Relaxed structures: CaCuAs

In CaCuAs, a fraction x of the As atoms was replaced by Sb. Every composition used one cell of 12 atoms with 4 of these sites, and the atoms and the lattice relaxed.

CaCuAs (P4/nmm), relaxed in LDA (VASP):
{"group": "P4/nmm", "origin": 2, "cell": {"a": 4.068, "c": 6.597}, "sites": [["As", "2c", 0.25, 0.25, 0.2239], ["Ca", "2c", 0.25, 0.25, 0.6814], ["Cu", "2a", 0.25, 0.75, 0]]}

CaCuAs (P4/nmm), relaxed in OFR2 (VASP):
{"group": "P4/nmm", "origin": 2, "cell": {"a": 4.122, "c": 6.688}, "sites": [["As", "2c", 0.25, 0.25, 0.2243], ["Ca", "2c", 0.25, 0.25, 0.6803], ["Cu", "2a", 0.25, 0.75, 0]]}

CaCuAs (P4/nmm), relaxed in r2SCAN+SOC (our DFT code):
{"group": "P4/nmm", "origin": 2, "cell": {"a": 4.16, "c": 6.722}, "sites": [["As", "2c", 0.25, 0.25, 0.2239], ["Ca", "2c", 0.25, 0.25, 0.6826], ["Cu", "2a", 0.25, 0.75, 0]]}

CaCuAs (P4/nmm), relaxed in HSE06 (our DFT code):
{"group": "P4/nmm", "origin": 2, "cell": {"a": 4.183, "c": 6.76}, "sites": [["As", "2c", 0.25, 0.25, 0.774], ["Ca", "2c", 0.25, 0.25, 0.3183], ["Cu", "2a", 0.25, 0.75, 0]]}

Ca4Cu4SbAs3 (I4mm), relaxed in PBEsol (our DFT code):
{"group": "I4mm", "cell": {"a": 5.923, "c": 13.477}, "sites": [["As", "2a", 0, 0, 0.6286], ["As", "4b", 0, 0.5, 0.3605], ["Ca", "2a", 0, 0, 0.4002], ["Ca", "2a", 0, 0, 0.9136], ["Ca", "4b", 0, 0.5, 0.0901], ["Cu", "8c", 0.2265, 0.2265, 0.7522], ["Sb", "2a", 0, 0, 0.1476]]}

Ca4Cu4SbAs3 (I4mm), relaxed in r2SCAN+SOC (our DFT code):
{"group": "I4mm", "cell": {"a": 5.993, "c": 13.57}, "sites": [["As", "2a", 0, 0, 0.6288], ["As", "4b", 0, 0.5, 0.3613], ["Ca", "2a", 0, 0, 0.3992], ["Ca", "2a", 0, 0, 0.9131], ["Ca", "4b", 0, 0.5, 0.0905], ["Cu", "8c", 0.2253, 0.2253, 0.7521], ["Sb", "2a", 0, 0, 0.1469]]}

Ca4Cu4SbAs3 (I4mm), relaxed in HSE06 (our DFT code):
{"group": "I4mm", "cell": {"a": 6.026, "c": 13.642}, "sites": [["As", "2a", 0, 0, 0.6319], ["As", "4b", 0, 0.5, 0.3627], ["Ca", "2a", 0, 0, 0.4021], ["Ca", "2a", 0, 0, 0.9108], ["Ca", "4b", 0, 0.5, 0.0897], ["Cu", "8c", 0.2321, 0.2321, 0.7519], ["Sb", "2a", 0, 0, 0.143]]}

Ca4Cu4SbAs3 (I4mm), relaxed in LDA (SIESTA):
{"group": "I4mm", "cell": {"a": 5.851, "c": 13.299}, "sites": [["As", "2a", 0, 0, 0.6271], ["As", "4b", 0, 0.5, 0.3619], ["Ca", "2a", 0, 0, 0.4005], ["Ca", "2a", 0, 0, 0.9131], ["Ca", "4b", 0, 0.5, 0.0898], ["Cu", "8c", 0.2271, 0.2271, 0.7523], ["Sb", "2a", 0, 0, 0.1464]]}

Ca2Cu2SbAs (Imma), relaxed in PBEsol (our DFT code):
{"group": "Imma", "cell": {"a": 6.008, "b": 6.053, "c": 13.564}, "sites": [["As", "4e", 0, 0.25, 0.3666], ["Ca", "4e", 0, 0.25, 0.0892], ["Ca", "4e", 0, 0.25, 0.5969], ["Cu", "8g", 0.25, 0.0356, 0.25], ["Sb", "4e", 0, 0.25, 0.8556]]}

Ca2Cu2SbAs (Imma), relaxed in LDA (VASP):
{"group": "Imma", "cell": {"a": 5.947, "b": 5.989, "c": 13.385}, "sites": [["As", "4e", 0, 0.25, 0.1325], ["Ca", "4e", 0, 0.25, 0.4104], ["Ca", "4e", 0, 0.25, 0.903], ["Cu", "8g", 0.25, 0.0357, 0.25], ["Sb", "4e", 0, 0.25, 0.644]]}

Ca2Cu2SbAs (Imma), relaxed in OFR2 (VASP):
{"group": "Imma", "cell": {"a": 6.03, "b": 6.062, "c": 13.57}, "sites": [["As", "4e", 0, 0.25, 0.3674], ["Ca", "4e", 0, 0.25, 0.0886], ["Ca", "4e", 0, 0.25, 0.5963], ["Cu", "8g", 0.25, 0.0368, 0.25], ["Sb", "4e", 0, 0.25, 0.8557]]}

Ca2Cu2SbAs (Imma), relaxed in r2SCAN+SOC (our DFT code):
{"group": "Imma", "cell": {"a": 6.092, "b": 6.119, "c": 13.659}, "sites": [["As", "4e", 0, 0.25, 0.1335], ["Ca", "4e", 0, 0.25, 0.4102], ["Ca", "4e", 0, 0.25, 0.9024], ["Cu", "8g", 0.25, 0.0369, 0.25], ["Sb", "4e", 0, 0.25, 0.6437]]}

Ca2Cu2SbAs (Imma), relaxed in HSE06 (our DFT code):
{"group": "Imma", "cell": {"a": 6.119, "b": 6.148, "c": 13.744}, "sites": [["As", "4e", 0, 0.25, 0.6338], ["Ca", "4e", 0, 0.25, 0.4041], ["Ca", "4e", 0, 0.25, 0.9099], ["Cu", "8g", 0.25, 0.0316, 0.75], ["Sb", "4e", 0, 0.25, 0.1416]]}

Ca4Cu4Sb3As (I4mm), relaxed in PBEsol (our DFT code):
{"group": "I4mm", "cell": {"a": 6.127, "c": 13.655}, "sites": [["As", "2a", 0, 0, 0.3739], ["Ca", "2a", 0, 0, 0.0832], ["Ca", "2a", 0, 0, 0.6016], ["Ca", "4b", 0, 0.5, 0.4029], ["Cu", "8c", 0.2184, 0.2184, 0.2524], ["Sb", "2a", 0, 0, 0.8497], ["Sb", "4b", 0, 0.5, 0.1382]]}

Ca4Cu4Sb3As (I4mm), relaxed in r2SCAN+SOC (our DFT code):
{"group": "I4mm", "cell": {"a": 6.207, "c": 13.764}, "sites": [["As", "2a", 0, 0, 0.3738], ["Ca", "2a", 0, 0, 0.0833], ["Ca", "2a", 0, 0, 0.6028], ["Ca", "4b", 0, 0.5, 0.402], ["Cu", "8c", 0.2162, 0.2162, 0.252], ["Sb", "2a", 0, 0, 0.8514], ["Sb", "4b", 0, 0.5, 0.1384]]}

Ca4Cu4Sb3As (I4mm), relaxed in HSE06 (our DFT code):
{"group": "I4mm", "cell": {"a": 6.231, "c": 13.85}, "sites": [["As", "2a", 0, 0, 0.3705], ["Ca", "2a", 0, 0, 0.0853], ["Ca", "2a", 0, 0, 0.5993], ["Ca", "4b", 0, 0.5, 0.4034], ["Cu", "8c", 0.2239, 0.2239, 0.2523], ["Sb", "2a", 0, 0, 0.8547], ["Sb", "4b", 0, 0.5, 0.1371]]}

Ca4Cu4Sb3As (I4mm), relaxed in LDA (SIESTA):
{"group": "I4mm", "cell": {"a": 6.05, "c": 13.47}, "sites": [["As", "2a", 0, 0, 0.3763], ["Ca", "2a", 0, 0, 0.0835], ["Ca", "2a", 0, 0, 0.6012], ["Ca", "4b", 0, 0.5, 0.4027], ["Cu", "8c", 0.2185, 0.2185, 0.2527], ["Sb", "2a", 0, 0, 0.8502], ["Sb", "4b", 0, 0.5, 0.1363]]}

CaCuSb (P4/nmm), relaxed in r2SCAN (our DFT code):
{"group": "P4/nmm", "origin": 2, "cell": {"a": 4.457, "c": 6.915}, "sites": [["Ca", "2c", 0.25, 0.25, 0.6958], ["Cu", "2a", 0.25, 0.75, 0], ["Sb", "2c", 0.25, 0.25, 0.2251]]}

CaCuSb (P4/nmm), relaxed in PBEsol (our DFT code):
{"group": "P4/nmm", "origin": 2, "cell": {"a": 4.397, "c": 6.865}, "sites": [["Ca", "2c", 0.25, 0.25, 0.6947], ["Cu", "2a", 0.25, 0.75, 0], ["Sb", "2c", 0.25, 0.25, 0.2256]]}

CaCuSb (P4/nmm), relaxed in LDA (VASP):
{"group": "P4/nmm", "origin": 2, "cell": {"a": 4.353, "c": 6.771}, "sites": [["Ca", "2c", 0.25, 0.25, 0.304], ["Cu", "2a", 0.25, 0.75, 0], ["Sb", "2c", 0.25, 0.25, 0.7729]]}

CaCuSb (P4/nmm), relaxed in OFR2 (VASP):
{"group": "P4/nmm", "origin": 2, "cell": {"a": 4.412, "c": 6.878}, "sites": [["Ca", "2c", 0.25, 0.25, 0.6931], ["Cu", "2a", 0.25, 0.75, 0], ["Sb", "2c", 0.25, 0.25, 0.2253]]}

CaCuSb (P4/nmm), relaxed in r2SCAN+SOC (our DFT code):
{"group": "P4/nmm", "origin": 2, "cell": {"a": 4.456, "c": 6.915}, "sites": [["Ca", "2c", 0.25, 0.25, 0.6958], ["Cu", "2a", 0.25, 0.75, 0], ["Sb", "2c", 0.25, 0.25, 0.2252]]}

CaCuSb (P4/nmm), relaxed in HSE06 (our DFT code):
{"group": "P4/nmm", "origin": 2, "cell": {"a": 4.472, "c": 6.967}, "sites": [["Ca", "2c", 0.25, 0.25, 0.6931], ["Cu", "2a", 0.25, 0.75, 0], ["Sb", "2c", 0.25, 0.25, 0.2268]]}
